Crystal record: Ni3InC (Pm-3m)

The starting structure is a calculated one from the Alexandria database (agm002259378).

How was it computed?
Structure relaxed by r2SCAN in our DFT code. Relaxed separately: the hybrid HSE06 (our DFT code), PBEsol (our DFT code) and the machine-learned potential SevenNet-l3i5.

Computing times, on virtual CPUs of a shared AMD EPYC server
Method | k-points | One run
r2SCAN (our DFT code) | 9×9×9 | 20 s on 1 CPU
r2SCAN (VASP) | 9×9×9 | not given
PBEsol (our DFT code) | 9×9×9 | 14 s on 1 CPU
r2SCAN (our DFT code, second run) | 9×9×9 | 12 s on 1 CPU
HSE06 (our DFT code) | 7×7×7 | 27 s on 2 CPUs
SevenNet-l3i5 | n/a | under 1 s on 1 CPU
PBEsol+DMFT (w2dynamics) | 18×18×18 | not given
One run is the wall time to compute the 5-atom cell from scratch, at fixed geometry with those k-points, plus any analysis of its bands, orbitals and charges, which differs between methods. DMFT's k-points and times are for primitive cells, which can have fewer atoms, and one run covers its bands and all the iterations of its loop.

The properties listed below are for a state with no moment on Ni. The formation energy's elemental references include diamond-cubic C. HSE06 tends to make a metal's bands too wide and its moments too large, so a GGA is often nearer to measurement. The density of states is a broadened average over interpolated bands, and can be 20% or more from the value at the Fermi level itself.

Where are the atoms?
The crystal is cubic (Pm-3m). Its primitive cell in fractional coordinates:
a, b, c = 3.837, 3.837, 3.837 Å; α, β, γ = 90°, 90°, 90°
C 0.5 0.5 0.5
Ni 0 0.5 0.5
Ni 0.5 0 0.5
Ni 0.5 0.5 0
In 0 0 0

What does the calculation predict?
Property | Method and value
Formation energy (eV/atom) | r2SCAN gives −0.070, HSE06 gives −0.087, PBEsol gives −0.097, SevenNet-l3i5 gives −0.080
Volume per atom (Å³) | r2SCAN gives 11.30, HSE06 gives 11.21, PBEsol gives 11.16, SevenNet-l3i5 gives 11.57
Bulk modulus (GPa) | HSE06 gives 208, PBEsol gives 213, SevenNet-l3i5 gives 190
Density of states at E_F (states/eV per atom) | r2SCAN gives 0.42, HSE06 gives 0.28, PBEsol gives 0.44
Shear modulus (GPa) | PBEsol gives 77, SevenNet-l3i5 gives 51
Debye temperature from elasticity (K) | PBEsol gives 438, SevenNet-l3i5 gives 359
Highest phonon at Γ (cm⁻¹) | r2SCAN gives 541, HSE06 gives 524, PBEsol gives 573, SevenNet-l3i5 gives 494

It has no band gap in r2SCAN, and the states at the Fermi level are mainly Ni d. It has none in HSE06 either. Dynamical mean-field theory (PBEsol+DMFT in w2dynamics; U = 8.5 eV and J = 0.93 eV on Ni d) describes the paramagnet at 600 K. Such results depend on U and J. The paramagnet is a Fermi liquid. It has a mass enhancement of 1.2 and no large unscreened d moment.

What is known of its stability?
At 0 K, r2SCAN finds no imaginary vibration at the zone centre, though SevenNet-l3i5 finds it unstable, with imaginary vibration at the zone centre (down to 30i cm⁻¹).